Relaxed structures: HfTi2NbN4

In HfTi2NbN4, one Ti atom in 8 (site 1 of 2) was replaced by Zr, Mo or Bi. All runs used one cell of 32 atoms, in which the atoms and the lattice relaxed.

HfTi2NbN4 (P3m1), relaxed in PBE (VASP):
{"group": "P3m1", "cell": {"a": 3.008, "c": 10.647}, "sites": [["Hf", "1c", "2/3", "1/3", 0.8819], ["N", "1b", "1/3", "2/3", 0.0096], ["N", "1b", "1/3", "2/3", 0.25], ["N", "1b", "1/3", "2/3", 0.4939], ["N", "1b", "1/3", "2/3", 0.7465], ["Nb", "1a", 0, 0, 0.6193], ["Ti", "1a", 0, 0, 0.1311], ["Ti", "1c", "2/3", "1/3", 0.3675]]}

Zr substituting for Ti (site 1 of 2) in HfTi2NbN4 (P3m1), 1 in 8, relaxed in PBE (VASP):
{"group": "P3m1", "cell": {"a": 6.048, "c": 10.701}, "sites": [["Hf", "1b", "1/3", "2/3", 0.1202], ["Hf", "3d", 0.334, 0.167, 0.1199], ["N", "1c", "2/3", "1/3", 0.2542], ["N", "1c", "2/3", "1/3", 0.5053], ["N", "1c", "2/3", "1/3", 0.7492], ["N", "1c", "2/3", "1/3", 0.9918], ["N", "3d", 0.1663, 0.3326, 0.2545], ["N", "3d", 0.1664, 0.3328, 0.5047], ["N", "3d", 0.1699, 0.3398, 0.9938], ["N", "3d", 0.1712, 0.3424, 0.7468], ["Nb", "1a", 0, 0, 0.3806], ["Nb", "3d", 0.0001, 0.5, 0.3806], ["Ti", "1b", "1/3", "2/3", 0.6314], ["Ti", "3d", 0.3355, 0.1677, 0.6302], ["Ti", "3d", 0.5002, 0.0004, 0.8692], ["Zr", "1a", 0, 0, 0.8681]]}

Mo substituting for Ti (site 1 of 2) in HfTi2NbN4 (P3m1), 1 in 8, relaxed in PBE (VASP):
{"group": "P3m1", "cell": {"a": 5.999, "c": 10.723}, "sites": [["Hf", "1b", "1/3", "2/3", 0.1194], ["Hf", "3d", 0.3337, 0.1669, 0.12], ["Mo", "1a", 0, 0, 0.8705], ["N", "1c", "2/3", "1/3", 0.2543], ["N", "1c", "2/3", "1/3", 0.5056], ["N", "1c", "2/3", "1/3", 0.7496], ["N", "1c", "2/3", "1/3", 0.9906], ["N", "3d", 0.1659, 0.3318, 0.7492], ["N", "3d", 0.1666, 0.3332, 0.9909], ["N", "3d", 0.1672, 0.3343, 0.2539], ["N", "3d", 0.1672, 0.3344, 0.5058], ["Nb", "1a", 0, 0, 0.3806], ["Nb", "3d", 0.0002, 0.5001, 0.3806], ["Ti", "1b", "1/3", "2/3", 0.6302], ["Ti", "3d", 0.3333, 0.1666, 0.6305], ["Ti", "3d", 0.5011, 0.0023, 0.8689]]}

Bi substituting for Ti (site 1 of 2) in HfTi2NbN4 (P3m1), 1 in 8, relaxed in PBE (VASP):
{"group": "P3m1", "cell": {"a": 6.11, "c": 10.763}, "sites": [["Bi", "1a", 0, 0, 0.8652], ["Hf", "1b", "1/3", "2/3", 0.128], ["Hf", "3d", 0.3331, 0.1665, 0.1215], ["N", "1c", "2/3", "1/3", 0.2549], ["N", "1c", "2/3", "1/3", 0.5042], ["N", "1c", "2/3", "1/3", 0.7478], ["N", "1c", "2/3", "1/3", 0.9927], ["N", "3d", 0.1651, 0.3302, 0.2564], ["N", "3d", 0.1655, 0.331, 0.5024], ["N", "3d", 0.1777, 0.3554, 0.0016], ["N", "3d", 0.1821, 0.3642, 0.7403], ["Nb", "1a", 0, 0, 0.3805], ["Nb", "3d", 0.5004, 0.0008, 0.3805], ["Ti", "1b", "1/3", "2/3", 0.6252], ["Ti", "3d", 0.0055, 0.5027, 0.8692], ["Ti", "3d", 0.3343, 0.1671, 0.6286]]}
